Relaxed structures: Ta4WN5

A uniaxial stress strained Ta4WN5 along [0001]. Positive strain is tensile. The atoms and the rest of the lattice relaxed, so that the only stress is the imposed one.

Ta4WN5 (P-6m2), relaxed in rev-vdW-DF2 (CP2K):
{"group": "P-6m2", "cell": {"a": 2.924, "c": 14.347}, "sites": [["N", "1f", "2/3", "1/3", 0.5], ["N", "2i", "2/3", "1/3", 0.0977], ["N", "2i", "2/3", "1/3", 0.2987], ["Ta", "2g", 0, 0, 0.1986], ["Ta", "2g", 0, 0, 0.3995], ["W", "1a", 0, 0, 0]]}

Ta4WN5 (P-6m2), -2% uniaxial strain along [0001], relaxed in r2SCAN (VASP):
{"group": "P-6m2", "cell": {"a": 2.945, "c": 14.091}, "sites": [["N", "1f", "2/3", "1/3", 0.5], ["N", "2i", "2/3", "1/3", 0.0971], ["N", "2i", "2/3", "1/3", 0.2983], ["Ta", "2g", 0, 0, 0.198], ["Ta", "2g", 0, 0, 0.3993], ["W", "1a", 0, 0, 0]]}

Ta4WN5 (P-6m2), -2% uniaxial strain along [0001], relaxed in PBEsol (VASP):
{"group": "P-6m2", "cell": {"a": 2.931, "c": 14.012}, "sites": [["N", "1f", "2/3", "1/3", 0.5], ["N", "2i", "2/3", "1/3", 0.0974], ["N", "2i", "2/3", "1/3", 0.2984], ["Ta", "2g", 0, 0, 0.1981], ["Ta", "2g", 0, 0, 0.3993], ["W", "1a", 0, 0, 0]]}

Ta4WN5 (P-6m2), -1% uniaxial strain along [0001], relaxed in r2SCAN (VASP):
{"group": "P-6m2", "cell": {"a": 2.939, "c": 14.234}, "sites": [["N", "1f", "2/3", "1/3", 0.5], ["N", "2i", "2/3", "1/3", 0.0972], ["N", "2i", "2/3", "1/3", 0.2984], ["Ta", "2g", 0, 0, 0.1982], ["Ta", "2g", 0, 0, 0.3994], ["W", "1a", 0, 0, 0]]}

Ta4WN5 (P-6m2), -1% uniaxial strain along [0001], relaxed in PBEsol (VASP):
{"group": "P-6m2", "cell": {"a": 2.924, "c": 14.155}, "sites": [["N", "1f", "2/3", "1/3", 0.5], ["N", "2i", "2/3", "1/3", 0.0974], ["N", "2i", "2/3", "1/3", 0.2985], ["Ta", "2g", 0, 0, 0.1983], ["Ta", "2g", 0, 0, 0.3994], ["W", "1a", 0, 0, 0]]}

Ta4WN5 (P-6m2), +1% uniaxial strain along [0001], relaxed in r2SCAN (VASP):
{"group": "P-6m2", "cell": {"a": 2.925, "c": 14.522}, "sites": [["N", "1f", "2/3", "1/3", 0.5], ["N", "2i", "2/3", "1/3", 0.0975], ["N", "2i", "2/3", "1/3", 0.2986], ["Ta", "2g", 0, 0, 0.1987], ["Ta", "2g", 0, 0, 0.3996], ["W", "1a", 0, 0, 0]]}

Ta4WN5 (P-6m2), +1% uniaxial strain along [0001], relaxed in PBEsol (VASP):
{"group": "P-6m2", "cell": {"a": 2.91, "c": 14.441}, "sites": [["N", "1f", "2/3", "1/3", 0.5], ["N", "2i", "2/3", "1/3", 0.0976], ["N", "2i", "2/3", "1/3", 0.2988], ["Ta", "2g", 0, 0, 0.1987], ["Ta", "2g", 0, 0, 0.3996], ["W", "1a", 0, 0, 0]]}

Ta4WN5 (P-6m2), +2% uniaxial strain along [0001], relaxed in r2SCAN (VASP):
{"group": "P-6m2", "cell": {"a": 2.919, "c": 14.666}, "sites": [["N", "1f", "2/3", "1/3", 0.5], ["N", "2i", "2/3", "1/3", 0.0978], ["N", "2i", "2/3", "1/3", 0.2988], ["Ta", "2g", 0, 0, 0.199], ["Ta", "2g", 0, 0, 0.3997], ["W", "1a", 0, 0, 0]]}

Ta4WN5 (P-6m2), +2% uniaxial strain along [0001], relaxed in PBEsol (VASP):
{"group": "P-6m2", "cell": {"a": 2.904, "c": 14.584}, "sites": [["N", "1f", "2/3", "1/3", 0.5], ["N", "2i", "2/3", "1/3", 0.0977], ["N", "2i", "2/3", "1/3", 0.2989], ["Ta", "2g", 0, 0, 0.1989], ["Ta", "2g", 0, 0, 0.3996], ["W", "1a", 0, 0, 0]]}

Ta4WN5 (P-6m2), +2% uniaxial strain along [0001], relaxed in rev-vdW-DF2 (CP2K):
{"group": "P-6m2", "cell": {"a": 2.911, "c": 14.634}, "sites": [["N", "1f", "2/3", "1/3", 0.5], ["N", "2i", "2/3", "1/3", 0.098], ["N", "2i", "2/3", "1/3", 0.299], ["Ta", "2g", 0, 0, 0.199], ["Ta", "2g", 0, 0, 0.3997], ["W", "1a", 0, 0, 0]]}

Ta4WN5 (P-6m2), +2% uniaxial strain along [0001], other dimensions held, relaxed in r2SCAN (VASP):
{"group": "P-6m2", "cell": {"a": 2.932, "c": 14.666}, "sites": [["N", "1f", "2/3", "1/3", 0.5], ["N", "2i", "2/3", "1/3", 0.0976], ["N", "2i", "2/3", "1/3", 0.2987], ["Ta", "2g", 0, 0, 0.1989], ["Ta", "2g", 0, 0, 0.3996], ["W", "1a", 0, 0, 0]]}

Ta4WN5 (P-6m2), +2% uniaxial strain along [0001], other dimensions held, relaxed in PBEsol (VASP):
{"group": "P-6m2", "cell": {"a": 2.918, "c": 14.584}, "sites": [["N", "1f", "2/3", "1/3", 0.5], ["N", "2i", "2/3", "1/3", 0.0977], ["N", "2i", "2/3", "1/3", 0.2989], ["Ta", "2g", 0, 0, 0.1988], ["Ta", "2g", 0, 0, 0.3996], ["W", "1a", 0, 0, 0]]}
